Computed properties of MgGa2S2Se2 (P1)

This crystal was built from MnGa2S2Se2 (P1) by replacing Mn by Mg.

How was it computed?
We optimised the atoms and lattice with plane-wave HSE06 in our DFT code. We then ran G0W0@r2SCAN (VASP) on the result. For comparison we relaxed it with r2SCAN (our DFT code).

Computing times, on virtual CPUs of a shared AMD EPYC server
Method | k-points | One run
HSE06 (our DFT code) | 3×3×3 | 79 s on 1 CPU
r2SCAN (our DFT code) | 6×6×5 | 2.4 min on 1 CPU
LC-ωPBE (our DFT code) | 3×3×3 | 90 s on 1 CPU
G0W0@r2SCAN (VASP) | 3×3×3 | not given
evGW0@r2SCAN (VASP) | 2×2×2 | not given
One run is the wall time to compute the 7-atom cell from scratch, at fixed geometry with those k-points, plus any analysis of its bands, orbitals and charges, which differs between methods. Semilocal runs correct the energies, forces and stresses of HSE06 (our DFT code) and LC-ωPBE (our DFT code) for a coarse k-mesh, and a single run's time leaves them out.

The G0W0@r2SCAN gap is rough, as its basis and k-mesh aren't fully converged. The formation energy's elemental references include the S8 molecule. The HSE06 k-mesh is coarse, which can put its gap about 0.05 eV off.

What does the calculation predict?
Property | Method and value
Band gap (eV) | HSE06 gives 3.26, G0W0@r2SCAN gives 3.80, r2SCAN gives 2.81
Formation energy (eV/atom) | HSE06 gives −0.979, r2SCAN gives −1.014
Volume per atom (Å³) | HSE06 gives 24.12, r2SCAN gives 23.92
Bulk modulus (GPa) | HSE06 gives 39, r2SCAN gives 41

The self-consistent evGW0@r2SCAN in the program VASP gives a band gap of 3.94 eV. LC-ωPBE typically makes a semiconductor's gap 4.5 eV too wide. The hybrid LC-ωPBE in our DFT code disagrees on the band gap, giving 8.35 eV.

What is known of its stability?
At 0 K, PBEsol in our DFT code finds no imaginary vibration at the zone centre.

Where are the atoms?
{"space_group": "P1 (No. 1)", "abc_angstrom": [5.645, 5.677, 6.556], "angles": [114.62, 115.07, 90.11], "sites": [["S", "1a", 0.3877, 0.8726, 0.2553], ["S", "1a", 0.606, 0.6346, 0.744], ["Mg", "1a", 0.0013, 0.0044, 0.0015], ["Ga", "1a", 0.2606, 0.7646, 0.4999], ["Ga", "1a", 0.5001, 0.5227, 0.9987], ["Se", "1a", 0.1231, 0.1477, 0.7257], ["Se", "1a", 0.871, 0.4098, 0.2735]]}